Relaxed structures: Ti3InN

In Ti3InN, a fraction x of the Ti atoms was replaced by Sc. Every composition used one cell of 10 atoms with 6 of these sites, and the atoms and the lattice relaxed.

Ti3InN (Pm-3m), relaxed in optPBE-vdW (VASP):
{"group": "Pm-3m", "cell": {"a": 4.209}, "sites": [["In", "1a", 0, 0, 0], ["N", "1b", 0.5, 0.5, 0.5], ["Ti", "3c", 0, 0.5, 0.5]]}

ScTi2InN (P4/mmm), relaxed in optPBE-vdW (VASP):
{"group": "P4/mmm", "cell": {"a": 4.216, "c": 4.462}, "sites": [["In", "1a", 0, 0, 0], ["N", "1d", 0.5, 0.5, 0.5], ["Sc", "1c", 0.5, 0.5, 0], ["Ti", "2e", 0, 0.5, 0.5]]}

Sc2TiInN (P4/mmm), relaxed in r2SCAN (VASP):
{"group": "P4/mmm", "cell": {"a": 4.46, "c": 4.2}, "sites": [["In", "1a", 0, 0, 0], ["N", "1d", 0.5, 0.5, 0.5], ["Sc", "2e", 0, 0.5, 0.5], ["Ti", "1c", 0.5, 0.5, 0]]}

Sc2TiInN (P4/mmm), relaxed in PBEsol (VASP):
{"group": "P4/mmm", "cell": {"a": 4.412, "c": 4.168}, "sites": [["In", "1a", 0, 0, 0], ["N", "1d", 0.5, 0.5, 0.5], ["Sc", "2e", 0, 0.5, 0.5], ["Ti", "1c", 0.5, 0.5, 0]]}

Sc2TiInN (P4/mmm), relaxed in optPBE-vdW (VASP):
{"group": "P4/mmm", "cell": {"a": 4.472, "c": 4.22}, "sites": [["In", "1a", 0, 0, 0], ["N", "1d", 0.5, 0.5, 0.5], ["Sc", "2e", 0, 0.5, 0.5], ["Ti", "1c", 0.5, 0.5, 0]]}

Sc5TiIn2N2 (I4/mmm), relaxed in PBEsol (VASP):
{"group": "I4/mmm", "cell": {"a": 6.235, "c": 8.6}, "sites": [["In", "4c", 0, 0.5, 0], ["N", "4e", 0, 0, 0.2444], ["Sc", "2b", 0, 0, 0.5], ["Sc", "8f", 0.25, 0.25, 0.25], ["Ti", "2a", 0, 0, 0]]}

Sc5TiIn2N2 (I4/mmm), relaxed in optPBE-vdW (VASP):
{"group": "I4/mmm", "cell": {"a": 6.316, "c": 8.709}, "sites": [["In", "4c", 0, 0.5, 0], ["N", "4e", 0, 0, 0.2448], ["Sc", "2b", 0, 0, 0.5], ["Sc", "8f", 0.25, 0.25, 0.25], ["Ti", "2a", 0, 0, 0]]}

Sc3InN (Pm-3m), relaxed in optPBE-vdW (VASP):
{"group": "Pm-3m", "cell": {"a": 4.475}, "sites": [["In", "1a", 0, 0, 0], ["N", "1b", 0.5, 0.5, 0.5], ["Sc", "3c", 0, 0.5, 0.5]]}
